Orthorhombic Ag5Li from first principles

Ag5Li was modelled from Ag5Cu (Pmmm) by replacing Cu by Li.

Our DFT code relaxed the cell in r2SCAN, with our DFT code's soft PAW datasets, plane waves to 500 eV, Gaussian smearing of 0.1 eV. A copy was also relaxed with the hybrid HSE06 (our DFT code), PBEsol (our DFT code) and the machine-learned potential MACE-MPA-0.

Computing times, on virtual CPUs of a shared Intel Xeon server
Method | k-points | One run
r2SCAN (our DFT code) | 13×9×4 | 2.2 min on 1 CPU
PBEsol (our DFT code) | 13×9×4 | 94 s on 1 CPU
r2SCAN+SOC (our DFT code) | 13×9×4 | 2.6 min on 2 CPUs
HSE06 (our DFT code) | 11×7×3 | 97 s on 4 CPUs
MACE-MPA-0 | n/a | under 1 s on 1 CPU
One run is the wall time to compute the 6-atom cell from scratch, at fixed geometry with those k-points, plus any analysis of its bands, orbitals and charges, which differs between methods.

HSE06 tends to make a metal's bands too wide and its moments too large, so a GGA is often nearer to measurement. The density of states is a broadened average over interpolated bands, and can be 20% or more from the value at the Fermi level itself.

The crystal is orthorhombic (Pmmm). Its primitive cell in POSCAR format:
Ag5Li
1.0
2.8505 0 0
0 4.1133 0
0 0 8.6367
Li Ag
1 5
Direct
0 0 0
0.5 0.5 0.5
0 0 0.3292
0 0 0.6708
0.5 0.5 0.1618
0.5 0.5 0.8382

Property | Method and value
Formation energy (eV/atom) | r2SCAN gives −0.067, HSE06 gives −0.077, PBEsol gives −0.078, MACE-MPA-0 gives −0.084
Volume per atom (Å³) | r2SCAN gives 16.88, HSE06 gives 17.35, PBEsol gives 16.30, MACE-MPA-0 gives 17.64
Bulk modulus (GPa) | PBEsol gives 95, MACE-MPA-0 gives 68
Density of states at E_F (states/eV per atom) | r2SCAN gives 0.26, HSE06 gives 0.22, PBEsol gives 0.26
Shear modulus (GPa) | PBEsol gives 29, MACE-MPA-0 gives 22
Debye temperature from elasticity (K) | PBEsol gives 233, MACE-MPA-0 gives 206
Highest phonon at Γ (cm⁻¹) | r2SCAN gives 303, HSE06 gives 303, PBEsol gives 322, MACE-MPA-0 gives 285

It has no band gap in r2SCAN, and the states at the Fermi level are mainly Ag s and Ag p. It has none in HSE06 either. GAM in the program VASP disagrees on the volume per atom, giving 19.08 Å³.

At 0 K, r2SCAN finds no imaginary vibration at the zone centre.